Relaxed structures: SiC

Shear strain was applied to SiC between [110] and [001]. The strain is the decrease of the right angle between them, in hundredths of a radian. Only the atoms relaxed in the strained cells.

SiC (F-43m), relaxed in r2SCAN+D4 (our DFT code):
{"group": "F-43m", "cell": {"a": 4.347}, "sites": [["C", "4c", 0.25, 0.25, 0.25], ["Si", "4a", 0, 0, 0]]}

SiC (F-43m), +0.75% shear strain between [110] and [001], relaxed in r2SCAN+D4 (our DFT code):
{"group": "Cm", "cell": {"a": 5.305, "b": 3.074, "c": 3.074, "beta": 124.98}, "sites": [["C", "2a", 0.25, 0.5, 0.2505], ["Si", "2a", 0, 0, 0.9995]]}

SiC (F-43m), +0.75% shear strain between [110] and [001], relaxed in LDA (SIESTA):
{"group": "Cm", "cell": {"a": 5.304, "b": 3.073, "c": 3.073, "beta": 124.98}, "sites": [["C", "2a", 0.25, 0, 0.7494], ["Si", "2a", 0.5, 0.5, 0.0006]]}

SiC (F-43m), +1.5% shear strain between [110] and [001], relaxed in r2SCAN+D4 (our DFT code):
{"group": "Cm", "cell": {"a": 5.286, "b": 3.074, "c": 3.074, "beta": 124.69}, "sites": [["C", "2a", 0.25, 0.5, 0.2509], ["Si", "2a", 0, 0, 0.9991]]}

SiC (F-43m), +1.5% shear strain between [110] and [001], relaxed in LDA (SIESTA):
{"group": "Cm", "cell": {"a": 5.285, "b": 3.073, "c": 3.073, "beta": 124.69}, "sites": [["C", "2a", 0.25, 0, 0.7489], ["Si", "2a", 0.5, 0.5, 0.0011]]}

SiC (F-43m), +2.25% shear strain between [110] and [001], relaxed in r2SCAN+D4 (our DFT code):
{"group": "Cm", "cell": {"a": 5.267, "b": 3.074, "c": 3.074, "beta": 124.4}, "sites": [["C", "2a", 0.2499, 0.5, 0.2514], ["Si", "2a", 0.0001, 0, 0.9986]]}

SiC (F-43m), +2.25% shear strain between [110] and [001], relaxed in LDA (SIESTA):
{"group": "Cm", "cell": {"a": 5.266, "b": 3.073, "c": 3.073, "beta": 124.4}, "sites": [["C", "2a", 0.2501, 0, 0.7484], ["Si", "2a", 0.4999, 0.5, 0.0016]]}
